Relaxed structures: GeSi5C2

Biaxial strain was applied to GeSi5C2 in the (001) plane. Positive strain is tensile. Indices refer to the conventional cell of the ordered crystal (Pmm2). On the tetragonal axes of the simpler crystal in which Si and Ge aren't told apart, (001) is of the type {001}. The atoms and the rest of the lattice relaxed, so that the only stress is the imposed one.

GeSi5C2 (Pmm2), -0.5% biaxial strain in the (001) plane, relaxed in PBE (GPAW):
{"group": "Pmm2", "cell": {"a": 3.471, "b": 3.474, "c": 10.022}, "sites": [["C", "1a", 0, 0, 0.2236], ["C", "1d", 0.5, 0.5, 0.029], ["Ge", "1a", 0, 0, 0.7726], ["Si", "1b", 0, 0.5, 0.3261], ["Si", "1b", 0, 0.5, 0.9274], ["Si", "1c", 0.5, 0, 0.1266], ["Si", "1c", 0.5, 0, 0.6201], ["Si", "1d", 0.5, 0.5, 0.4746]]}

GeSi5C2 (Pmm2), +0.5% biaxial strain in the (001) plane, relaxed in PBE (GPAW):
{"group": "Pmm2", "cell": {"a": 3.506, "b": 3.509, "c": 9.938}, "sites": [["C", "1a", 0, 0, 0.2229], ["C", "1d", 0.5, 0.5, 0.0297], ["Ge", "1a", 0, 0, 0.7728], ["Si", "1b", 0, 0.5, 0.3258], ["Si", "1b", 0, 0.5, 0.9276], ["Si", "1c", 0.5, 0, 0.1266], ["Si", "1c", 0.5, 0, 0.6202], ["Si", "1d", 0.5, 0.5, 0.4745]]}

GeSi5C2 (Pmm2), +1% biaxial strain in the (001) plane, relaxed in PBE (GPAW):
{"group": "Pmm2", "cell": {"a": 3.523, "b": 3.526, "c": 9.896}, "sites": [["C", "1a", 0, 0, 0.2225], ["C", "1d", 0.5, 0.5, 0.0301], ["Ge", "1a", 0, 0, 0.773], ["Si", "1b", 0, 0.5, 0.3255], ["Si", "1b", 0, 0.5, 0.9278], ["Si", "1c", 0.5, 0, 0.1266], ["Si", "1c", 0.5, 0, 0.6202], ["Si", "1d", 0.5, 0.5, 0.4743]]}

GeSi5C2 (Pmm2), +1% biaxial strain in the (001) plane, other dimensions held, relaxed in PBE (GPAW):
{"group": "Pmm2", "cell": {"a": 3.523, "b": 3.526, "c": 9.978}, "sites": [["C", "1a", 0, 0, 0.223], ["C", "1d", 0.5, 0.5, 0.0296], ["Ge", "1a", 0, 0, 0.7727], ["Si", "1b", 0, 0.5, 0.3262], ["Si", "1b", 0, 0.5, 0.9272], ["Si", "1c", 0.5, 0, 0.1266], ["Si", "1c", 0.5, 0, 0.6202], ["Si", "1d", 0.5, 0.5, 0.4746]]}
